Relaxed structures: YAlO3

In YAlO3, every Al atom was replaced by B, Ti or Lu. Each began in the structure of YAlO3, and the atoms and the lattice relaxed within its symmetry.

YLuO3 (R-3c), unstable to distortion according to a learned potential, relaxed in PBE (Quantum ESPRESSO):
{"group": "R-3c", "cell": {"a": 5.804, "c": 14.236}, "sites": [["Lu", "6b", 0, 0, 0], ["O", "18e", 0, 0.3733, 0.75], ["Y", "6a", 0, 0, 0.25]]}

YTiO3 (R-3c), held on the lattice of YAlO3, spin-polarized, relaxed in PBE (Quantum ESPRESSO):
{"group": "R-3c", "cell": {"a": 5.297, "c": 12.736}, "sites": [["O", "18e", 0, 0.4068, 0.75], ["Ti", "6b", 0, 0, 0], ["Y", "6a", 0, 0, 0.25]]}
